Crystal record: Mg4NiPdAl2 (P-6m2)

Mg4NiPdAl2 was derived from Mg2PtAl (P63/mmc) by replacing Pt by Pd, then making a 1 + 1 superlattice of Pd and Ni (0001) planes (on the ordered crystal's own axes).

How was it computed?
Structure relaxed by r2SCAN in our DFT code. Relaxed separately: the hybrid HSE06 (our DFT code) and the machine-learned potential MACE-MPA-0.

Computing times, on virtual CPUs of a shared AMD EPYC server
Method | k-points | One run
r2SCAN (our DFT code) | 9×9×4 | 50 s on 1 CPU
r2SCAN (VASP) | 9×9×4 | not given
r2SCAN (our DFT code, second run) | 9×9×4 | 30 s on 1 CPU
r2SCAN-L (VASP) | 9×9×4 | not given
HSE06 (our DFT code) | 9×9×4 | 82 s on 6 CPUs
MACE-MPA-0 | n/a | under 1 s on 1 CPU
PBEsol+DMFT (w2dynamics) | 10×10×4 | not given
One run is the wall time to compute the 8-atom cell from scratch, at fixed geometry with those k-points, plus any analysis of its bands, orbitals and charges, which differs between methods. DMFT's k-points and times are for primitive cells, which can have fewer atoms, and one run covers its bands and all the iterations of its loop.

The properties listed below are for a state with no moment on Ni. HSE06 tends to make a metal's bands too wide and its moments too large, so a GGA is often nearer to measurement. The density of states is a broadened average over interpolated bands, and can be 20% or more from the value at the Fermi level itself.

What does the calculation predict?
Formation energy (eV/atom): r2SCAN gives −0.361, HSE06 gives −0.412, MACE-MPA-0 gives −0.353
Volume per atom (Å³): r2SCAN gives 17.32, HSE06 gives 17.36, MACE-MPA-0 gives 17.52
Bulk modulus (GPa): MACE-MPA-0 gives 73
Density of states within 0.4 eV of E_F (states/eV per atom): r2SCAN gives 0.33, HSE06 gives 0.28

It has no band gap in r2SCAN. It has none in HSE06 either. The force field EAM disagrees on the volume per atom, giving 19.55 Å³. Dynamical mean-field theory (PBEsol+DMFT in w2dynamics; U = 8.5 eV and J = 0.93 eV on Ni d) describes the paramagnet at 600 K. Such results depend on U and J. The paramagnet is a Fermi liquid. It has a mass enhancement of 1.0 and no large unscreened d moment.

What is known of its stability?
At 0 K, MACE-MPA-0 finds no imaginary vibration in a supercell of 32 atoms.

Where are the atoms?
The crystal is hexagonal (P-6m2). Its primitive cell in POSCAR format:
Mg4NiPdAl2
1.0
4.3296 0 0
-2.1648 3.7496 0
0 0 8.5375
Mg Al Ni Pd
4 2 1 1
Direct
0.3333 0.6667 0.576
0.6667 0.3333 0.4137
0.6667 0.3333 0.0863
0.3333 0.6667 0.924
0 0 0.25
0 0 0.75
0.3333 0.6667 0.25
0.6667 0.3333 0.75